Crystal record: Ta2GaGe (P63/mmc)

This crystal was built from Ta2GaC (P63/mmc) by replacing C by Ge.

The geometry is from r2SCAN (VASP, 520 eV cutoff) under symmetry constraints. Single-point runs followed with the hybrid HSE06 (VASP). Values from PBEsol (Quantum ESPRESSO) and the machine-learned potential PET-OMat-S follow a separate relaxation.

Computing times, on virtual CPUs of a shared AMD EPYC server
Method | k-points | One run
r2SCAN (VASP) | 13×13×3 | not given
r2SCAN (GPAW) | 13×13×3 | 1.9 min on 6 CPUs
PBEsol (Quantum ESPRESSO) | 13×13×3 | not given
rSCAN (GPAW) | 13×13×3 | 2.7 min on 4 CPUs
HSE06 (VASP) | 14×14×4 | not given
PET-OMat-S | n/a | under 1 s on 1 CPU
One run is the wall time to compute the 8-atom cell from scratch, at fixed geometry with those k-points, plus any analysis of its bands, orbitals and charges, which differs between methods. HSE06 (VASP) takes its exact exchange from every second k-point along each axis.

HSE06 tends to make a metal's bands too wide and its moments too large, so a GGA is often nearer to measurement. The density of states is a broadened average over interpolated bands, and can be 20% or more from the value at the Fermi level itself.

The crystal is hexagonal, P63/mmc (No. 194), with a = 3.609 Å, c = 12.751 Å. Its sites are Ge 2a (0, 0, 0); Ga 2c (1/3, 2/3, 1/4); Ta 4f (2/3, 1/3, 0.1164).

At 0 K, PET-OMat-S finds no imaginary vibration in a supercell of 32 atoms. In r2SCAN it is unstable against its elements.

Formation energy (eV/atom): r2SCAN gives 0.050, PBEsol gives 0.055, PET-OMat-S gives 0.096
Volume per atom (Å³): r2SCAN gives 17.98, PBEsol gives 17.57, PET-OMat-S gives 18.33
Bulk modulus (GPa): PET-OMat-S gives 141
Density of states at E_F (states/eV per atom): r2SCAN gives 0.54, HSE06 gives 0.45, PBEsol gives 0.52

It has no band gap in r2SCAN, and the states at the Fermi level are mainly Ta d. It has none in HSE06 either.